Relaxed structures: In2Ga2As3Sb

Films of In2Ga2As3Sb with (11-20) faces were cut to different thicknesses. Each has the bulk's composition, and bare surfaces. Indices refer to the conventional cell of the ordered crystal (R3m). The in-plane lattice was held at the bulk's, and all atoms relaxed.

In2Ga2As3Sb (R3m), relaxed in PBEsol (VASP):
{"group": "R3m", "cell": {"a": 4.238, "c": 41.549}, "sites": [["As", "3a", 0, 0, 0.0045], ["As", "3a", 0, 0, 0.2525], ["As", "3a", 0, 0, 0.7477], ["Ga", "3a", 0, 0, 0.0636], ["Ga", "3a", 0, 0, 0.8067], ["In", "3a", 0, 0, 0.3158], ["In", "3a", 0, 0, 0.5635], ["Sb", "3a", 0, 0, 0.4958]]}

The (11-20) surface of In2Ga2As3Sb (R3m), 4.2 Å film, relaxed in PBEsol (VASP):
16
Lattice="14.066 0.0004 0 -1.2776 7.2297 0 0 0 15.12" pbc="T T F"
Sb 6.956 0.274 6.117
As -0.365 3.753 6.196
As 9.777 5.627 6.174
As 3.211 2.02 6.431
In 12.183 5.625 7.223
In 9.544 0.255 7.253
Ga 5.471 2.091 7.328
Ga 1.818 3.853 7.262
Ga 4.832 5.706 7.792
Ga 2.456 0.238 7.858
In 12.822 2.011 7.897
In 8.905 3.87 7.867
As 2.573 5.635 8.689
As 0.274 0.138 8.924
As 10.416 2.012 8.946
Sb 6.318 3.889 9.003

The (11-20) surface of In2Ga2As3Sb (R3m), 6.4 Å film, relaxed in PBEsol (VASP):
24
Lattice="14.066 0.0004 0 -1.2776 7.2297 0 0 0 17.24" pbc="T T F"
As -0.424 3.576 6.218
As 9.675 5.384 6.187
Sb 5.53 7.17 6.18
As 3.074 1.813 6.425
In 9.542 0.26 6.844
In 12.194 5.668 6.831
Ga 5.437 2.051 6.929
Ga 1.844 3.858 7.025
As 0.247 0.177 8.62
Ga 2.678 0.672 8.62
As 10.425 2.022 8.62
In 13.057 2.514 8.62
Sb 6.356 3.853 8.62
In 9.168 4.374 8.62
As 2.557 5.625 8.62
Ga 5.002 6.157 8.62
Ga 1.844 3.858 10.215
Ga 5.437 2.051 10.311
In 9.542 0.26 10.396
In 12.194 5.668 10.409
As 3.074 1.813 10.815
As -0.424 3.576 11.022
As 9.675 5.384 11.053
Sb 5.53 7.17 11.06

The (11-20) surface of In2Ga2As3Sb (R3m), 8.5 Å film, relaxed in PBEsol (VASP):
32
Lattice="14.066 0.0004 0 -1.2776 7.2297 0 0 0 19.36" pbc="T T F"
As 9.698 5.398 6.15
Sb 5.515 7.171 6.097
As -0.4 3.612 6.167
As 3.062 1.809 6.493
In 9.485 0.173 6.948
Ga 5.422 1.976 7.039
In 12.184 5.622 6.964
Ga 1.81 3.828 7.148
In 12.979 2.393 8.417
Ga 4.962 6.033 8.443
In 9.102 4.238 8.452
Ga 2.64 0.577 8.6
As 0.217 0.124 8.726
As 10.381 1.936 8.658
Sb 6.314 3.769 8.712
As 2.542 5.567 8.703
Sb 6.952 0.154 10.648
As -0.422 3.739 10.634
As 3.181 1.952 10.657
As 9.743 5.551 10.702
Ga 2.002 4.192 10.76
In 9.741 0.623 10.908
Ga 5.601 2.418 10.917
In 12.34 6.008 10.943
Ga 2.449 0.213 12.212
Ga 4.783 5.591 12.321
In 12.823 2.007 12.396
In 8.846 3.788 12.412
As 2.423 5.424 12.867
As 10.337 1.784 13.21
As -1.039 7.227 13.193
Sb 6.154 3.556 13.263

The (11-20) surface of In2Ga2As3Sb (R3m), 10.6 Å film, relaxed in PBEsol (VASP):
40
Lattice="14.066 0.0004 0 -1.2776 7.2297 0 0 0 21.4799" pbc="T T F"
Sb 5.485 7.104 6.141
As -0.407 3.566 6.206
As 9.67 5.346 6.156
As 3.027 1.777 6.532
In 9.475 0.142 6.902
In 12.166 5.591 6.902
Ga 5.397 1.94 6.989
Ga 1.8 3.811 7.172
In 12.997 2.397 8.503
In 9.086 4.228 8.494
Ga 4.955 6.013 8.52
As 0.225 0.117 8.621
As 10.389 1.94 8.567
Sb 6.305 3.748 8.61
Ga 2.643 0.573 8.668
As 2.533 5.558 8.728
Sb 6.922 0.08 10.74
In 9.717 0.594 10.74
As 3.152 1.896 10.74
Ga 5.582 2.349 10.74
As -0.437 3.692 10.74
Ga 1.991 4.159 10.74
As 9.706 5.505 10.74
In 12.299 5.972 10.74
Ga 2.643 0.573 12.811
As 2.533 5.558 12.752
As 0.225 0.117 12.859
As 10.389 1.94 12.913
Sb 6.305 3.748 12.87
In 12.997 2.397 12.977
In 9.086 4.228 12.986
Ga 4.955 6.013 12.96
Ga 1.8 3.811 14.308
Ga 5.397 1.94 14.491
In 9.475 0.142 14.578
In 12.166 5.591 14.578
As 3.027 1.777 14.948
As -0.407 3.566 15.274
As 9.67 5.346 15.324
Sb 5.485 7.104 15.339
